Relaxed structures: W4Mo3

Biaxial strain was applied to W4Mo3 in the (001) plane. Positive strain is tensile. Indices refer to the conventional cell of the ordered crystal (Fmmm). On the cubic axes of the simpler crystal in which Mo and W aren't told apart, (001) is of the type {110}. The atoms and the rest of the lattice relaxed, so that the only stress is the imposed one.

W4Mo3 (Fmmm), relaxed in LAK (VASP):
{"group": "Fmmm", "cell": {"a": 3.2, "b": 4.544, "c": 31.621}, "sites": [["Mo", "4a", 0, 0, 0], ["Mo", "8i", 0, 0, 0.1427], ["W", "8i", 0, 0, 0.2857], ["W", "8i", 0, 0, 0.4286]]}

W4Mo3 (Fmmm), -0.5% biaxial strain in the (001) plane, relaxed in PBEsol (VASP):
{"group": "Fmmm", "cell": {"a": 3.129, "b": 4.436, "c": 31.215}, "sites": [["Mo", "4a", 0, 0, 0], ["Mo", "8i", 0, 0, 0.1427], ["W", "8i", 0, 0, 0.2858], ["W", "8i", 0, 0, 0.4286]]}

W4Mo3 (Fmmm), -0.5% biaxial strain in the (001) plane, relaxed in LAK (VASP):
{"group": "Fmmm", "cell": {"a": 3.184, "b": 4.521, "c": 31.749}, "sites": [["Mo", "4a", 0, 0, 0], ["Mo", "8i", 0, 0, 0.1427], ["W", "8i", 0, 0, 0.2857], ["W", "8i", 0, 0, 0.4286]]}

W4Mo3 (Fmmm), +0.5% biaxial strain in the (001) plane, relaxed in PBEsol (VASP):
{"group": "Fmmm", "cell": {"a": 3.161, "b": 4.481, "c": 30.952}, "sites": [["Mo", "4a", 0, 0, 0], ["Mo", "8i", 0, 0, 0.1427], ["W", "8i", 0, 0, 0.2858], ["W", "8i", 0, 0, 0.4286]]}

W4Mo3 (Fmmm), +0.5% biaxial strain in the (001) plane, relaxed in LAK (VASP):
{"group": "Fmmm", "cell": {"a": 3.216, "b": 4.566, "c": 31.494}, "sites": [["Mo", "4a", 0, 0, 0], ["Mo", "8i", 0, 0, 0.1427], ["W", "8i", 0, 0, 0.2857], ["W", "8i", 0, 0, 0.4286]]}

W4Mo3 (Fmmm), +1% biaxial strain in the (001) plane, relaxed in PBEsol (VASP):
{"group": "Fmmm", "cell": {"a": 3.176, "b": 4.503, "c": 30.824}, "sites": [["Mo", "4a", 0, 0, 0], ["Mo", "8i", 0, 0, 0.1427], ["W", "8i", 0, 0, 0.2858], ["W", "8i", 0, 0, 0.4286]]}

W4Mo3 (Fmmm), +1% biaxial strain in the (001) plane, relaxed in LAK (VASP):
{"group": "Fmmm", "cell": {"a": 3.232, "b": 4.589, "c": 31.364}, "sites": [["Mo", "4a", 0, 0, 0], ["Mo", "8i", 0, 0, 0.1427], ["W", "8i", 0, 0, 0.2857], ["W", "8i", 0, 0, 0.4286]]}

W4Mo3 (Fmmm), +1% biaxial strain in the (001) plane, other dimensions held, relaxed in PBEsol (VASP):
{"group": "Fmmm", "cell": {"a": 3.176, "b": 4.503, "c": 31.082}, "sites": [["Mo", "4a", 0, 0, 0], ["Mo", "8i", 0, 0, 0.1427], ["W", "8i", 0, 0, 0.2858], ["W", "8i", 0, 0, 0.4286]]}

W4Mo3 (Fmmm), +1% biaxial strain in the (001) plane, other dimensions held, relaxed in LAK (VASP):
{"group": "Fmmm", "cell": {"a": 3.232, "b": 4.589, "c": 31.621}, "sites": [["Mo", "4a", 0, 0, 0], ["Mo", "8i", 0, 0, 0.1427], ["W", "8i", 0, 0, 0.2856], ["W", "8i", 0, 0, 0.4286]]}
